Computed properties of LiAg2Al3O6 (C2/m)

LiAg2Al3O6 was built from AgGaO2 (R-3m) by replacing 33.3% of the Ag by Li in an ordered pattern, then replacing Ga by Al.

Method
The geometry is from r2SCAN (our DFT code, 500 eV cutoff) under symmetry constraints. Single-point runs followed with the hybrid HSE06 (our DFT code). Values from PBEsol (our DFT code) follow a separate relaxation.

Computing times, on virtual CPUs of a shared AMD EPYC server
Method | k-points | One run
r2SCAN (our DFT code) | 6×6×5 | 60 s on 1 CPU
PBEsol (our DFT code) | 6×6×5 | 44 s on 1 CPU
mTASK (VASP) | 6×6×5 | not given
HSE06 (our DFT code) | 4×4×3 | 62 s on 1 CPU
DSH (our DFT code) | 4×4×3 | 88 s on 1 CPU
One run is the wall time to compute the 12-atom cell from scratch, at fixed geometry with those k-points, plus any analysis of its bands, orbitals and charges, which differs between methods. One run of DSH (our DFT code) leaves out the run for its permittivity.

Properties
Band gap (eV): r2SCAN gives 2.45, HSE06 gives 3.37, PBEsol gives 2.05
Formation energy (eV/atom): r2SCAN gives −2.349, PBEsol gives −2.188
Volume per atom (Å³): r2SCAN gives 10.63, PBEsol gives 10.63
Mean static permittivity: r2SCAN gives 10.1, PBEsol gives 10.6
Bulk modulus (GPa): PBEsol gives 153
Harmonic-mean electron mass (m_e): r2SCAN gives 0.610, PBEsol gives 0.590

In r2SCAN the gap is nearly direct; the valence edge is mainly Ag d and O p. The hybrid DSH in our DFT code disagrees on the band gap, giving 4.36 eV.

Stability
At 0 K, r2SCAN finds no imaginary vibration at the zone centre.

Structure
data_LiAg2Al3O6
_symmetry_space_group_name_H-M 'C2/m'
_symmetry_Int_Tables_number 12
_cell_length_a 4.974
_cell_length_b 8.616
_cell_length_c 6.18
_cell_angle_alpha 90
_cell_angle_beta 105.58
_cell_angle_gamma 90
loop_
_atom_site_label
_atom_site_fract_x
_atom_site_fract_y
_atom_site_fract_z
O1 0.1101 0 0.3304
O2 0.1139 0.3332 0.3425
Al1 0 0.5 0.5
Al2 0 0.1618 0.5
Li1 0 0 0
Ag1 0 0.3333 0

Al has 6 O at 1.91 to 1.94 Å.